Orthorhombic FeCoZnSi from first principles

This crystal was modelled from Fe2GaSi (P4/mmm) by replacing Ga by Zn, then making a 2 + 2 superlattice of Fe and Co (110) planes (on the ordered crystal's own axes).

How was it computed?
VASP relaxed the cell in PBEsol, with PBE PAW potentials (Si, Fe, Co, Zn), a 450 eV cutoff, Gaussian smearing of 0.1 eV. That geometry also served for r2SCAN (Quantum ESPRESSO). A copy was also relaxed with the machine-learned potential PET-OMat-S.

Computing times, on virtual CPUs of a shared Intel Xeon server
Method | k-points | One run
PBEsol (VASP) | 8×6×4 | not given
r2SCAN (Quantum ESPRESSO) | 8×6×4 | 28 min on 16 CPUs
MS1 (VASP) | 8×6×4 | not given
PET-OMat-S | n/a | under 1 s on 1 CPU
PBEsol+DMFT (w2dynamics) | 10×6×4 | not given
One run is the wall time to compute the 16-atom cell from scratch, at fixed geometry with those k-points, plus any analysis of its bands, orbitals and charges, which differs between methods. DMFT's k-points and times are for primitive cells, which can have fewer atoms, and one run covers its bands and all the iterations of its loop.

Bulk FeCoZnSi (2 + 2 superlattice) was computed with parallel spins. At its relaxed geometry under PBEsol, the lower of two antiparallel starts ends within 15 meV per magnetic atom, so the true order is left open.

Where are the atoms?
Orthorhombic, Pmma (No. 51), with a = 3.889 Å, b = 5.739 Å, c = 7.771 Å
Si 2f (1/4, 1/2, 0.627), 2f (1/4, 1/2, 0.125)
Co 4k (1/4, 0.274, 0.378)
Fe 4k (3/4, 0.273, 0.125)
Zn 2e (1/4, 0, 0.625), 2e (1/4, 0, 0.127)

What does the calculation predict?
Formation energy (eV/atom): PBEsol gives −0.359, PET-OMat-S gives −0.280
Spin moment per atom (μB): PBEsol gives 0.10, r2SCAN gives 0.58
Volume per atom (Å³): PBEsol gives 10.84, PET-OMat-S gives 11.29
Bulk modulus (GPa): PET-OMat-S gives 175

It has no band gap in PBEsol, and the states at the Fermi level are mainly Fe d and Co d. Dynamical mean-field theory (PBEsol+DMFT in w2dynamics; U = 7.3 eV and J = 0.88 eV on Co d; U = 6.6 eV and J = 0.82 eV on Fe d) describes the paramagnet at 600 K. Such results depend on U and J. The paramagnet is a Fermi liquid. It has a mass enhancement of 1.5 and no large unscreened d moment.

What is known of its stability?
At 0 K, PET-OMat-S finds no imaginary vibration in a supercell of 64 atoms.